Relaxed structures: Pd3In

A uniaxial stress strained Pd3In along [110]. Positive strain is tensile. The atoms and the rest of the lattice relaxed, so that the only stress is the imposed one.

Pd3In (Pm-3m), relaxed in rev-vdW-DF2 (VASP):
{"group": "Pm-3m", "cell": {"a": 4.006}, "sites": [["In", "1a", 0, 0, 0], ["Pd", "3c", 0, 0.5, 0.5]]}

Pd3In (Pm-3m), relaxed in HSEsol (our DFT code):
{"group": "Pm-3m", "cell": {"a": 3.959}, "sites": [["In", "1a", 0, 0, 0], ["Pd", "3c", 0, 0.5, 0.5]]}

Pd3In (Pm-3m), -1.6% uniaxial strain along [110], relaxed in r2SCAN (our DFT code):
{"group": "Cmmm", "cell": {"a": 5.565, "b": 5.636, "c": 4.063}, "sites": [["In", "2a", 0, 0, 0], ["Pd", "2b", 0, 0.5, 0], ["Pd", "4f", 0.25, 0.25, 0.5]]}

Pd3In (Pm-3m), -1.6% uniaxial strain along [110], relaxed in PBEsol (our DFT code):
{"group": "Cmmm", "cell": {"a": 5.524, "b": 5.6, "c": 4.028}, "sites": [["In", "2a", 0, 0, 0], ["Pd", "2b", 0, 0.5, 0], ["Pd", "4f", 0.25, 0.25, 0.5]]}

Pd3In (Pm-3m), -0.8% uniaxial strain along [110], relaxed in r2SCAN (our DFT code):
{"group": "Cmmm", "cell": {"a": 5.61, "b": 5.645, "c": 4.031}, "sites": [["In", "2a", 0, 0, 0], ["Pd", "2b", 0, 0.5, 0], ["Pd", "4f", 0.25, 0.25, 0.5]]}

Pd3In (Pm-3m), -0.8% uniaxial strain along [110], relaxed in PBEsol (our DFT code):
{"group": "Cmmm", "cell": {"a": 5.569, "b": 5.606, "c": 3.999}, "sites": [["In", "2a", 0, 0, 0], ["Pd", "2b", 0, 0.5, 0], ["Pd", "4f", 0.25, 0.25, 0.5]]}

Pd3In (Pm-3m), -0.8% uniaxial strain along [110], relaxed in mBEEF (VASP):
{"group": "Cmmm", "cell": {"a": 5.589, "b": 5.623, "c": 4.017}, "sites": [["In", "2a", 0, 0, 0], ["Pd", "2b", 0, 0.5, 0], ["Pd", "4f", 0.25, 0.25, 0.5]]}

Pd3In (Pm-3m), -0.8% uniaxial strain along [110], relaxed in HSEsol (our DFT code):
{"group": "Cmmm", "cell": {"a": 5.553, "b": 5.586, "c": 3.993}, "sites": [["In", "2a", 0, 0, 0], ["Pd", "2b", 0, 0.5, 0], ["Pd", "4f", 0.25, 0.25, 0.5]]}

Pd3In (Pm-3m), -0.8% uniaxial strain along [110], relaxed in HSE06 (our DFT code):
{"group": "Cmmm", "cell": {"a": 5.617, "b": 5.648, "c": 4.04}, "sites": [["In", "2a", 0, 0, 0], ["Pd", "2b", 0, 0.5, 0], ["Pd", "4f", 0.25, 0.25, 0.5]]}

Pd3In (Pm-3m), -0.8% uniaxial strain along [110], relaxed in WC (SIESTA):
{"group": "Cmmm", "cell": {"a": 5.596, "b": 5.631, "c": 4.018}, "sites": [["In", "2a", 0, 0, 0], ["Pd", "2b", 0, 0.5, 0], ["Pd", "4f", 0.25, 0.25, 0.5]]}

Pd3In (Pm-3m), +0.8% uniaxial strain along [110], relaxed in r2SCAN (our DFT code):
{"group": "Cmmm", "cell": {"a": 5.666, "b": 5.7, "c": 3.966}, "sites": [["In", "2a", 0, 0, 0], ["Pd", "2b", 0, 0.5, 0], ["Pd", "4f", 0.25, 0.25, 0.5]]}

Pd3In (Pm-3m), +0.8% uniaxial strain along [110], relaxed in PBEsol (our DFT code):
{"group": "Cmmm", "cell": {"a": 5.622, "b": 5.659, "c": 3.94}, "sites": [["In", "2a", 0, 0, 0], ["Pd", "2b", 0, 0.5, 0], ["Pd", "4f", 0.25, 0.25, 0.5]]}

Pd3In (Pm-3m), +0.8% uniaxial strain along [110], relaxed in mBEEF (VASP):
{"group": "Cmmm", "cell": {"a": 5.644, "b": 5.679, "c": 3.952}, "sites": [["In", "2a", 0, 0, 0], ["Pd", "2b", 0, 0.5, 0], ["Pd", "4f", 0.25, 0.25, 0.5]]}

Pd3In (Pm-3m), +0.8% uniaxial strain along [110], relaxed in HSEsol (our DFT code):
{"group": "Cmmm", "cell": {"a": 5.616, "b": 5.643, "c": 3.921}, "sites": [["In", "2a", 0, 0, 0], ["Pd", "2b", 0, 0.5, 0], ["Pd", "4f", 0.25, 0.25, 0.5]]}

Pd3In (Pm-3m), +0.8% uniaxial strain along [110], relaxed in HSE06 (our DFT code):
{"group": "Cmmm", "cell": {"a": 5.68, "b": 5.707, "c": 3.965}, "sites": [["In", "2a", 0, 0, 0], ["Pd", "2b", 0, 0.5, 0], ["Pd", "4f", 0.25, 0.25, 0.5]]}

Pd3In (Pm-3m), +0.8% uniaxial strain along [110], relaxed in WC (SIESTA):
{"group": "Cmmm", "cell": {"a": 5.652, "b": 5.686, "c": 3.954}, "sites": [["In", "2a", 0, 0, 0], ["Pd", "2b", 0, 0.5, 0], ["Pd", "4f", 0.25, 0.25, 0.5]]}

Pd3In (Pm-3m), +1.6% uniaxial strain along [110], relaxed in r2SCAN (our DFT code):
{"group": "Cmmm", "cell": {"a": 5.678, "b": 5.746, "c": 3.933}, "sites": [["In", "2a", 0, 0, 0], ["Pd", "2b", 0, 0.5, 0], ["Pd", "4f", 0.25, 0.25, 0.5]]}

Pd3In (Pm-3m), +1.6% uniaxial strain along [110], relaxed in PBEsol (our DFT code):
{"group": "Cmmm", "cell": {"a": 5.631, "b": 5.704, "c": 3.91}, "sites": [["In", "2a", 0, 0, 0], ["Pd", "2b", 0, 0.5, 0], ["Pd", "4f", 0.25, 0.25, 0.5]]}

Pd3In (Pm-3m), +1.6% uniaxial strain along [110], relaxed in rev-vdW-DF2 (VASP):
{"group": "Cmmm", "cell": {"a": 5.685, "b": 5.756, "c": 3.943}, "sites": [["In", "2a", 0, 0, 0], ["Pd", "2b", 0, 0.5, 0], ["Pd", "4f", 0.25, 0.25, 0.5]]}

Pd3In (Pm-3m), +1.6% uniaxial strain along [110], relaxed in mBEEF (VASP):
{"group": "Cmmm", "cell": {"a": 5.655, "b": 5.724, "c": 3.922}, "sites": [["In", "2a", 0, 0, 0], ["Pd", "2b", 0, 0.5, 0], ["Pd", "4f", 0.25, 0.25, 0.5]]}

Pd3In (Pm-3m), +1.6% uniaxial strain along [110], relaxed in HSEsol (our DFT code):
{"group": "Cmmm", "cell": {"a": 5.635, "b": 5.688, "c": 3.881}, "sites": [["In", "2a", 0, 0, 0], ["Pd", "2b", 0, 0.5, 0], ["Pd", "4f", 0.25, 0.25, 0.5]]}

Pd3In (Pm-3m), +1.6% uniaxial strain along [110], relaxed in HSE06 (our DFT code):
{"group": "Cmmm", "cell": {"a": 5.691, "b": 5.752, "c": 3.932}, "sites": [["In", "2a", 0, 0, 0], ["Pd", "2b", 0, 0.5, 0], ["Pd", "4f", 0.25, 0.25, 0.5]]}

Pd3In (Pm-3m), +1.6% uniaxial strain along [110], relaxed in WC (SIESTA):
{"group": "Cmmm", "cell": {"a": 5.658, "b": 5.731, "c": 3.926}, "sites": [["In", "2a", 0, 0, 0], ["Pd", "2b", 0, 0.5, 0], ["Pd", "4f", 0.25, 0.25, 0.5]]}

Pd3In (Pm-3m), +1.6% uniaxial strain along [110], other dimensions held, relaxed in r2SCAN (our DFT code):
{"group": "Cmmm", "cell": {"a": 5.655, "b": 5.746, "c": 3.999}, "sites": [["In", "2a", 0, 0, 0], ["Pd", "2b", 0, 0.5, 0], ["Pd", "4f", 0.25, 0.25, 0.5]]}

Pd3In (Pm-3m), +1.6% uniaxial strain along [110], other dimensions held, relaxed in PBEsol (our DFT code):
{"group": "Cmmm", "cell": {"a": 5.614, "b": 5.704, "c": 3.97}, "sites": [["In", "2a", 0, 0, 0], ["Pd", "2b", 0, 0.5, 0], ["Pd", "4f", 0.25, 0.25, 0.5]]}

Pd3In (Pm-3m), +1.6% uniaxial strain along [110], other dimensions held, relaxed in mBEEF (VASP):
{"group": "Cmmm", "cell": {"a": 5.634, "b": 5.724, "c": 3.984}, "sites": [["In", "2a", 0, 0, 0], ["Pd", "2b", 0, 0.5, 0], ["Pd", "4f", 0.25, 0.25, 0.5]]}

Pd3In (Pm-3m), +1.6% uniaxial strain along [110], other dimensions held, relaxed in HSEsol (our DFT code):
{"group": "Cmmm", "cell": {"a": 5.598, "b": 5.688, "c": 3.958}, "sites": [["In", "2a", 0, 0, 0], ["Pd", "2b", 0, 0.5, 0], ["Pd", "4f", 0.25, 0.25, 0.5]]}

Pd3In (Pm-3m), +1.6% uniaxial strain along [110], other dimensions held, relaxed in HSE06 (our DFT code):
{"group": "Cmmm", "cell": {"a": 5.662, "b": 5.752, "c": 4.004}, "sites": [["In", "2a", 0, 0, 0], ["Pd", "2b", 0, 0.5, 0], ["Pd", "4f", 0.25, 0.25, 0.5]]}

Pd3In (Pm-3m), +1.6% uniaxial strain along [110], other dimensions held, relaxed in WC (SIESTA):
{"group": "Cmmm", "cell": {"a": 5.641, "b": 5.731, "c": 3.989}, "sites": [["In", "2a", 0, 0, 0], ["Pd", "2b", 0, 0.5, 0], ["Pd", "4f", 0.25, 0.25, 0.5]]}
